Relaxed structures: TaNb3P4

The Nb and Ta atoms of TaNb3P4 were arranged in different patterns on the sites that they share. All patterns used one cell of 16 atoms with 8 of these sites, and the atoms and the lattice relaxed.

TaNb3P4 (P1), P1 order with 44% unlike pairs, relaxed in PBE (VASP):
16
Lattice="-5.9529 -1.6706 0.0034 -0.001 -6.6826 -0.0006 -1.871 3.3418 6.4157" pbc="T T T"
P -5.05 -5.012 0.268
P -5.051 -1.669 0.266
Nb -3.217 -6.683 0.804
Nb -3.215 -3.341 0.798
Nb -0.472 -5.012 1.603
Nb -0.471 -1.67 1.601
P -2.777 -5.01 2.669
P -2.773 -1.672 2.672
P -5.984 -5.012 3.475
P -5.981 -1.67 3.474
Nb -4.15 -3.343 4.012
Ta -4.147 0.002 4.012
Ta -1.406 -1.667 4.81
Nb -1.41 1.668 4.812
P -3.707 -1.67 5.879
P -3.711 1.672 5.88

TaNb3P4 (P1), P1 order with 38% unlike pairs, relaxed in PBE (VASP):
16
Lattice="-5.9529 -1.6704 0.0035 -0.0007 -6.6828 -0.0006 -1.8712 3.3419 6.4156" pbc="T T T"
P -5.051 -5.012 0.265
P -5.05 -1.67 0.268
Nb -3.214 -6.682 0.796
Nb -3.217 -3.342 0.806
Nb -0.472 -5.012 1.605
Nb -0.47 -1.67 1.599
P -2.777 -5.013 2.669
P -2.773 -1.669 2.672
P -5.982 -5.009 3.474
P -5.983 -1.672 3.475
Ta -4.147 -3.343 4.013
Nb -4.15 0.002 4.011
Ta -1.406 -1.673 4.813
Nb -1.41 1.674 4.809
P -3.707 -1.667 5.88
P -3.711 1.669 5.88
